Crystal record: La2Co2GeSi (P4mm)

The starting structure is a calculated one from the Open Quantum Materials Database.

Structure relaxed by r2SCAN in our DFT code. Relaxed separately: the hybrid HSE06 (our DFT code), PBEsol (our DFT code) and the machine-learned potential MACE-MPA-0.

Computing times, on virtual CPUs of a shared AMD EPYC server
Method | k-points | One run
r2SCAN (our DFT code) | 10×10×6 | 3.1 min on 1 CPU
PBEsol (our DFT code) | 10×10×6 | 95 s on 1 CPU
r2SCAN+rVV10 (our DFT code) | 10×10×6 | 2.3 min on 1 CPU
HSE06 (our DFT code) | 8×8×5 | 2.1 min on 8 CPUs
MACE-MPA-0 | n/a | under 1 s on 1 CPU
PBEsol+DMFT (w2dynamics) | 8×8×6 | not given
One run is the wall time to compute the 6-atom cell from scratch, at fixed geometry with those k-points, plus any analysis of its bands, orbitals and charges, which differs between methods. DMFT's k-points and times are for primitive cells, which can have fewer atoms, and one run covers its bands and all the iterations of its loop.

r2SCAN tends to overstate a metal's moments. HSE06 tends to make a metal's bands too wide and its moments too large, so a GGA is often nearer to measurement. The density of states is a broadened average over interpolated bands, and can be 20% or more from the value at the Fermi level itself. Bulk La2Co2GeSi was computed with parallel spins. At its relaxed geometry under PBEsol, the lower of two antiparallel starts ends within 15 meV per magnetic atom, so the true order is left open. That test may not hold for r2SCAN, which finds much larger moments.

The crystal is tetragonal (P4mm). Its primitive cell in fractional coordinates:
a, b, c = 4.142, 4.142, 7.14 Å; α, β, γ = 90°, 90°, 90°
Si 0.5 0.5 0.8474
Co 0.5 0 0.6944
Co 0 0.5 0.6944
Ge 0 0 0.5213
La 0 0 0.9939
La 0.5 0.5 0.3839

At 0 K, r2SCAN finds no imaginary vibration at the zone centre.

Property | r2SCAN | HSE06 | PBEsol | MACE-MPA-0
Formation energy (eV/atom) | −0.617 | n/a | −0.682 | −0.649
Spin moment per atom (μB) | 0.17 | 0.62 | 0.11 | n/a
Volume per atom (Å³) | 20.42 | n/a | 19.45 | 20.32
Bulk modulus (GPa) | n/a | n/a | 65 | 51
Density of states at E_F (states/eV per atom) | 0.64 | 0.24 | 0.54 | n/a
Shear modulus (GPa) | n/a | n/a | 34 | 32

It has no band gap in r2SCAN, and the states at the Fermi level are mainly La d and Co d. It has none in HSE06 either. PBEsol in the program GPAW has no result, as it didn't converge within the allowed steps. Dynamical mean-field theory (PBEsol+DMFT in w2dynamics; U = 7.3 eV and J = 0.88 eV on Co d; no 4f states) describes the paramagnet at 600 K. Such results depend on U and J. The paramagnet is a Fermi liquid. It has a mass enhancement of 1.7 and no large unscreened d moment.